Relaxed structures: Er2Si2O7

Films of Er2Si2O7 with (110) faces were cut to different thicknesses. Each has the bulk's composition, and bare surfaces. The in-plane lattice was held at the bulk's, and all atoms relaxed.

Er2Si2O7 (C2/m), spin-polarized, relaxed in PBEsol:
{"group": "C2/m", "cell": {"a": 6.834, "b": 8.888, "c": 4.737, "beta": 101.63}, "sites": [["Er", "4g", 0, 0.3066, 0], ["O", "2c", 0, 0, 0.5], ["O", "4i", 0.1177, 0.5, 0.2836], ["O", "8j", 0.2376, 0.1516, 0.2217], ["Si", "4i", 0.2198, 0, 0.412]]}

The (110) surface of Er2Si2O7 (C2/m), 5.3 Å film, spin-polarized, relaxed in PBEsol:
11
Lattice="4.7366 0.0001 0 -0.6887 5.5633 0 0 0 17.1608" pbc="T T F"
O 1.523 1.128 6.513
O 3.197 3.361 6.542
Er -0.047 4.806 7.024
Si 2.265 2.301 7.355
O 1.156 3.329 8.097
O 3.057 1.537 8.58
O -0.467 5.309 9.064
Si 3.85 0.773 9.806
Er 0.736 3.831 10.136
O -0.146 1.946 10.648
O 2.229 5.276 10.619
